EuIrIn (Pnma)

The starting structure is that of SmRhZn (Pnma), with Sm replaced by Eu, Zn replaced by In, and Rh replaced by Ir.

VASP relaxed the atoms and the lattice in PBE+U, with PBE PAW potentials (In_d, Eu, Ir), a 520 eV cutoff, Gaussian smearing of 0.1 eV, U = 6 eV on Eu f and 4×6×3 k-points along the computed cell's own vectors. The spins are collinear and spin–orbit coupling is left out, so no moment has an orbital part. An atom's moment is the part within a sphere round it, so the atoms' moments needn't add up to the cell's. In a test, a search of spin orders like the one below ended with antiparallel spins for three in four known antiferromagnets, and with parallel ones for seven in eight ferromagnets.

Computing times, on virtual CPUs of a shared server
Method | k-points | Work | Runs | Total CPU time
PBE+U (VASP) | 4×6×3 | 1 cell of 12 atoms, relaxed | 7 | 52 h
A total includes any relaxation, mostly from another method's geometry, and further runs for band edges, spin states, other properties or references, whose cells and meshes can differ.

The PBE+U formation energy is against the pure elements, each relaxed by the same method, and has no fitted corrections. In a test on known compounds, such values lay typically 0.05 eV per atom from measured enthalpies, and over 0.18 in one case of ten. It doesn't show whether the crystal is stable against other compounds.

Net spin moment of the 12-atom cell: PBE+U gives 28.15 μB
Formation energy: PBE+U gives −0.411 eV/atom
Volume: PBE+U gives 23.65 Å³ per atom

In PBE+U the state given has parallel spins, and no gap or one of under 0.1 eV. Its spins started with sizes of 7 μB on Eu. The crystal was first relaxed from a start with parallel spins, and two other patterns of signs were then tried at that geometry. The first state is the one given. The nearest other had antiparallel spins that cancel, and lay 3 meV per atom of Eu above it. So small a difference leaves the true order open. The relaxation kept the symmetry of the atoms and their starting spins. Any distortions of under 0.02 Å were then averaged out.

The crystal is orthorhombic, Pnma (No. 62), with a = 7.566 Å, b = 4.415 Å, c = 8.496 Å. These and the sites are of the conventional cell, and the computed one has 12 atoms.

Element | Site | Position | Spin moment in PBE+U (μB)
In | 4c | 0.1483, 1/4, 0.9325 | 0.00
Eu | 4c | 0.0257, 1/4, 0.3233 | 6.71
Ir | 4c | 0.2205, 3/4, 0.1228 | −0.08